Computed properties of La4O4IBr3 (I4mm)

La4O4IBr3 was modelled from NpOI (P4/nmm) by replacing 75% of the I by Br in an ordered pattern, then replacing Np by La.

rev-vdW-DF2: plane-wave DFT (VASP), gave the structure

Computing times, on virtual CPUs of a shared AMD EPYC server
Method | k-points | One run
rev-vdW-DF2 (VASP) | 6×6×6 | 2.9 min on 16 CPUs
One run is the wall time to compute the 12-atom cell from scratch, at fixed geometry with those k-points, plus any analysis of its bands, orbitals and charges, which differs between methods.

Spin-orbit coupling is left out of the properties listed below, though the crystal holds I. The formation energy's elemental references include the Br2 molecule and the I2 molecule.

data_La4O4IBr3
_symmetry_space_group_name_H-M 'I4mm'
_symmetry_Int_Tables_number 107
_cell_length_a 5.833
_cell_length_b 5.833
_cell_length_c 16.007
_cell_angle_alpha 90
_cell_angle_beta 90
_cell_angle_gamma 90
loop_
_atom_site_label
_atom_site_fract_x
_atom_site_fract_y
_atom_site_fract_z
O1 0.2506 0.2506 0.2485
Br1 0 0.5 0.0782
Br2 0 0 0.4232
I1 0 0 0.9356
La1 0 0.5 0.3229
La2 0 0 0.6721
La3 0 0 0.1728

Band gap (eV): rev-vdW-DF2 gives 3.56
Formation energy (eV/atom): rev-vdW-DF2 gives −3.232
Volume per atom (Å³): rev-vdW-DF2 gives 22.69

In rev-vdW-DF2 the gap is direct; the valence edge is mainly Br p, I p and O p; the conduction edge is mainly La f and La d. MVS in the program VASP has no result, as it failed a test of convergence.